Relaxed structures: Pd2Sn4Sb

Films of Pd2Sn4Sb were cut with (0001) or (10-11) faces. Each has the bulk's composition, and bare surfaces. Indices refer to the conventional cell of the ordered crystal (R-3m). The in-plane lattice was held at the bulk's, and all atoms relaxed.

Pd2Sn4Sb (R-3m), relaxed in PBEsol:
{"group": "R-3m", "cell": {"a": 4.505, "c": 28.262}, "sites": [["Pd", "6c", 0, 0, 0.1023], ["Sb", "3a", 0, 0, 0], ["Sn", "6c", 0, 0, 0.1999], ["Sn", "6c", 0, 0, 0.3951]]}

The (0001) surface of Pd2Sn4Sb (R-3m), 9.5 Å film, relaxed in r2SCAN:
7
Lattice="4.5297 0 0 -2.2648 3.9228 0 0 0 20.6485" pbc="T T F"
Sn 0 0 6.578
Pd 0 2.615 7.513
Sn 2.265 1.308 8.494
Sb 0 2.615 10.324
Sn 0 0 12.154
Pd 0 2.615 13.136
Sn 2.265 1.308 14.071

The (0001) surface of Pd2Sn4Sb (R-3m), 9.5 Å film, relaxed in PBEsol:
7
Lattice="4.5061 0 0 -2.2531 3.9024 0 0 0 20.6485" pbc="T T F"
Sn 0 0 6.619
Pd 0 2.602 7.531
Sn 2.253 1.301 8.532
Sb 0 2.602 10.324
Sn 0 0 12.116
Pd 0 2.602 13.118
Sn 2.253 1.301 14.03

The (10-11) surface of Pd2Sn4Sb (R-3m), 7.7 Å film, relaxed in r2SCAN:
14
Lattice="9.8604 -0.0279 0 -1.0279 4.4115 0 0 0 19.8822" pbc="T T F"
Sn 6.645 3.874 6.564
Sn 3.304 0.77 7.24
Pd 5.957 1.388 7.794
Sb 8.76 2.041 7.872
Pd 1.647 2.709 8.582
Sn 4.331 3.335 8.696
Sn 0.912 0.213 9.531
Sn 6.912 1.611 10.351
Sn 2.465 2.9 11.187
Pd 5.149 3.525 11.3
Sb 7.896 4.165 12.01
Pd 1.867 0.435 12.088
Sn 4.52 1.053 12.642
Sn 0.151 2.361 13.318

The (10-11) surface of Pd2Sn4Sb (R-3m), 7.7 Å film, relaxed in PBEsol:
14
Lattice="9.7717 -0.0365 0 -1.0226 4.3885 0 0 0 19.8822" pbc="T T F"
Sn 6.576 3.846 6.599
Sn 3.269 0.762 7.267
Pd 5.921 1.38 7.799
Sb 8.72 2.032 7.859
Pd 1.63 2.693 8.552
Sn 4.313 3.318 8.731
Sn 0.888 0.207 9.532
Sn 6.864 1.599 10.35
Sn 2.416 2.876 11.151
Pd 5.1 3.502 11.33
Sb 7.781 4.127 12.023
Pd 1.831 0.427 12.083
Sn 4.483 1.045 12.616
Sn 0.153 2.349 13.284
